TiW4 (C2/m)

The starting structure is that of W (Im-3m), with 1/5 of the W replaced by Ti in one ordered arrangement.

Structure relaxed by PBE in the program GPAW. Relaxed separately: the machine-learned potential PET-OMat-S.

Computing times, on virtual CPUs of a shared server
Method | k-points | One run
PBE (GPAW) | 9×9×14 | 3 min on 8 CPUs
PET-OMat-S | n/a | under 1 s on 1 CPU
One run is the wall time to compute the 5-atom cell from scratch, at fixed geometry with those k-points, plus any analysis of its bands, orbitals and charges, which differs between methods.

The density of states is a broadened average over interpolated bands, and can be 20% or more from the value at the Fermi level itself.

The crystal is monoclinic, C2/m (No. 12), with a = 13.038 Å, b = 4.486 Å, c = 2.773 Å, β = 98.1°. Its sites are Ti 2a (0, 0, 0); W 4i (0.1994, 0, 0.792), 4i (0.3993, 0, 0.593).

Property | PBE | PET-OMat-S
Formation energy (eV/atom) | −0.063 | −0.073
Volume per atom (Å³) | 16.06 | 16.10
Bulk modulus (GPa) | n/a | 251
Density of states at E_F (states/eV per atom) | 0.63 | n/a

It has no band gap in PBE, and the states at the Fermi level are mainly W d and Ti d.

At 0 K, PET-OMat-S finds no imaginary vibration in a supercell of 80 atoms.